Relaxed structures: Al2Se3

One point defect at a time was put into Al2Se3: Al vacancy (site 2 of 2); Se vacancy (site 3 of 3); He interstitial. The perfect cell has 30 atoms. Its lattice was held, and the atoms relaxed.

Al2Se3 (Cc), relaxed in LDA (CP2K):
{"group": "Cc", "cell": {"a": 11.533, "b": 6.627, "c": 7.272, "beta": 121.05}, "sites": [["Al", "4a", 0.3002, 0.4331, 0.8848], ["Al", "4a", 0.4588, 0.0953, 0.3724], ["Se", "4a", 0.0087, 0.0832, 0.012], ["Se", "4a", 0.1615, 0.3964, 0.4956], ["Se", "4a", 0.3209, 0.0792, 0.9852]]}

A neutral Al vacancy (site 2 of 2) in Al2Se3 (Cc), 30-atom cell, spin-polarized, relaxed in r2SCAN (VASP):
29
Lattice="-3.813 0 6.3276 8.001 0 6.3261 -5.907 10.1596 0.0007" pbc="T T T"
Al -1.83 4.127 2.404
Al -3.766 7.261 2.472
Se 0.039 2.767 3.172
Se -3.785 9.618 3.157
Se -1.864 6.243 3.323
Al -3.979 2.644 5.353
Al 0.121 2.811 5.624
Al 2.087 6.009 5.613
Al -3.794 9.58 5.608
Al -5.661 6.409 5.684
Se 3.846 0.915 6.236
Se -2.006 3.738 6.328
Se -5.751 4.037 6.299
Se 0.096 7.013 6.305
Se 0.041 0.492 6.36
Se 2.105 3.778 6.408
Se -7.797 7.334 6.373
Se -3.789 7.473 6.579
Al 4.296 0.541 8.539
Al 0.241 7.363 8.617
Al 0.29 0.708 8.807
Al -1.734 3.861 8.774
Se 4.183 2.883 9.308
Se 0.318 9.623 9.277
Se 0.25 2.913 9.517
Se -1.734 6.181 9.502
Se 2.198 6.242 9.589
Se -3.518 9.769 9.743
Se 3.227 0.351 11.904

A neutral Al vacancy (site 2 of 2) in Al2Se3 (Cc), 30-atom cell, spin-polarized, relaxed in PBEsol (GPAW):
29
Lattice="-3.77 0 6.2824 7.8939 0 6.2708 -5.832 10.0497 0.0058" pbc="T T T"
Al -1.817 4.081 2.425
Al -3.715 7.197 2.457
Se -3.81 9.556 3.114
Se 0.041 2.686 3.158
Se -1.784 6.221 3.322
Al -3.953 2.54 5.372
Al 0.113 2.802 5.618
Al 2.071 5.933 5.578
Al -3.758 9.515 5.565
Al -5.568 6.343 5.678
Se 3.809 1 6.123
Se 0.023 6.871 6.233
Se -0.04 0.465 6.291
Se -2.017 3.78 6.269
Se -5.75 3.964 6.273
Se -7.702 7.335 6.306
Se 2.15 3.698 6.385
Se -3.683 7.416 6.588
Al 4.236 0.55 8.438
Al 0.244 7.277 8.54
Al 0.294 0.678 8.73
Al -1.704 3.826 8.719
Se 0.412 9.578 9.102
Se 4.052 2.866 9.264
Se 0.32 2.904 9.428
Se -1.766 6.156 9.426
Se 2.174 6.103 9.514
Se -3.471 9.559 9.626
Se 3.109 0.239 11.848

A neutral Se vacancy (site 3 of 3) in Al2Se3 (Cc), 30-atom cell, relaxed in r2SCAN (VASP):
29
Lattice="-3.813 0 6.3276 8.001 0 6.3261 -5.907 10.1596 0.0007" pbc="T T T"
Al -1.908 4.069 2.39
Al -3.827 7.269 2.368
Se -3.804 9.609 2.979
Se 0.03 2.787 3.119
Se -1.947 6.209 3.228
Al -3.276 9.497 5.412
Al -3.919 2.881 5.542
Al 2.078 6.142 5.515
Al -0.581 9.607 5.498
Al 0.259 2.87 5.553
Al -5.715 6.44 5.556
Se 0.518 0.546 6.148
Se -5.856 4.065 6.286
Se 0.076 7.295 6.25
Se -7.813 7.445 6.261
Se -3.767 7.379 6.345
Se -1.844 3.826 6.355
Se 2.09 4.006 6.405
Al 0.304 0.606 8.554
Al 0.153 7.427 8.66
Al -1.669 3.79 8.79
Se 0.217 9.685 9.235
Se -1.786 6.165 9.411
Se -3.801 9.406 9.413
Se 4.107 2.821 9.463
Se 2.116 6.219 9.457
Se 0.191 2.677 9.629
Al 4.123 0.417 9.97
Se 3.738 0.558 12.381

A neutral Se vacancy (site 3 of 3) in Al2Se3 (Cc), 30-atom cell, relaxed in PBEsol (GPAW):
29
Lattice="-3.77 0 6.2824 7.8939 0 6.2708 -5.832 10.0497 0.0058" pbc="T T T"
Al -1.892 4.026 2.38
Al -3.782 7.2 2.362
Se -3.822 9.545 2.97
Se 0.024 2.686 3.07
Se -1.858 6.183 3.207
Al -3.237 9.421 5.389
Al 0.25 2.833 5.513
Al -3.872 2.86 5.517
Al 2.055 6.073 5.484
Al -5.644 6.364 5.529
Al -0.561 9.524 5.503
Se 0.437 0.492 6.091
Se -5.865 3.987 6.231
Se 0.01 7.167 6.187
Se -7.721 7.449 6.199
Se -1.817 3.889 6.29
Se -3.665 7.272 6.312
Se 2.124 3.922 6.366
Al 0.294 0.594 8.506
Al 0.142 7.336 8.596
Al -1.645 3.756 8.737
Se 0.252 9.632 9.064
Se -1.844 6.133 9.334
Se -3.76 9.235 9.348
Se 3.978 2.822 9.371
Se 2.081 6.069 9.367
Se 0.234 2.668 9.596
Al 4.071 0.413 9.874
Se 3.752 0.518 12.304

A neutral Se vacancy (site 3 of 3) in Al2Se3 (Cc), 30-atom cell, relaxed in LDA (CP2K):
29
Lattice="-3.7361 0 6.2391 7.7964 0 6.2115 -5.7663 9.9412 0.0138" pbc="T T T"
Al -1.879 3.973 2.359
Al -3.743 7.127 2.353
Se 0.021 2.645 3.047
Se -3.792 9.452 2.96
Se -1.83 6.113 3.175
Al 2.025 6.011 5.438
Al -3.213 9.326 5.364
Al -3.833 2.825 5.479
Al 0.235 2.801 5.476
Al -5.589 6.286 5.5
Al -0.555 9.426 5.475
Se 0.397 0.477 6.045
Se -0.013 7.078 6.141
Se -5.822 3.926 6.187
Se -1.807 3.876 6.236
Se -7.64 7.38 6.164
Se 2.106 3.875 6.305
Se -3.622 7.187 6.27
Al 0.276 0.594 8.443
Al 0.132 7.252 8.531
Al -1.646 3.728 8.666
Se 0.255 9.529 8.994
Se 3.904 2.794 9.292
Se 2.048 5.986 9.294
Se -1.852 6.083 9.264
Se -3.735 9.131 9.291
Se 0.232 2.66 9.502
Al 4.019 0.407 9.784
Se 3.723 0.501 12.2

A neutral He interstitial in Al2Se3 (Cc), 30-atom cell, relaxed in r2SCAN (VASP):
31
Lattice="-3.813 0 6.3276 8.001 0 6.3261 -5.907 10.1596 0.0007" pbc="T T T"
Al -1.899 4.048 2.339
Al -3.824 7.212 2.434
Se 0.019 2.786 3.141
Se -3.88 9.573 3.073
Se -1.918 6.176 3.238
Al -3.819 2.745 5.489
Al 2.07 6.069 5.534
Al -3.834 9.502 5.504
Al 0.154 2.918 5.576
Al -5.737 6.32 5.586
Al 0.129 9.722 5.622
Se 0.089 0.561 6.232
Se -5.79 3.967 6.236
Se 0.088 7.33 6.247
Se 3.978 0.621 6.309
Se -1.892 3.989 6.305
Se -7.804 7.327 6.333
Se -3.841 0.615 6.365
Se 2.056 3.94 6.412
Se -3.842 7.372 6.401
Al 4.171 0.471 8.742
Al 0.186 0.65 8.663
Al -1.73 3.826 8.736
Al 0.19 7.433 8.665
Se 4.117 2.83 9.387
Se -1.771 6.17 9.421
Se 0.264 9.637 9.388
Se 2.11 6.175 9.481
Se -3.798 9.58 9.492
Se 0.162 2.78 9.556
He -1.674 8.489 10.938

A neutral He interstitial in Al2Se3 (Cc), 30-atom cell, relaxed in PBEsol (GPAW):
31
Lattice="-3.77 0 6.2824 7.8939 0 6.2708 -5.832 10.0497 0.0058" pbc="T T T"
Al -1.876 3.998 2.33
Al -3.771 7.135 2.436
Se -3.908 9.503 3.045
Se 0.015 2.669 3.097
Se -1.82 6.141 3.221
Al -3.772 2.726 5.456
Al 0.148 2.88 5.54
Al 2.046 6.003 5.498
Al -3.793 9.404 5.476
Al -5.659 6.244 5.559
Al 0.123 9.621 5.605
Se 0.005 0.516 6.175
Se 3.913 0.702 6.244
Se -5.793 3.886 6.184
Se -1.872 4.034 6.238
Se 0.022 7.219 6.186
Se -3.725 0.584 6.326
Se -7.704 7.321 6.281
Se 2.089 3.86 6.37
Se -3.724 7.258 6.361
Al 0.171 0.639 8.605
Al 0.18 7.344 8.606
Al 4.101 0.472 8.685
Al -1.713 3.785 8.675
Se 3.984 2.841 9.301
Se -1.826 6.133 9.34
Se 0.311 9.564 9.307
Se 2.075 6.023 9.391
Se -3.769 9.398 9.416
Se 0.217 2.782 9.492
He -1.651 8.408 10.844
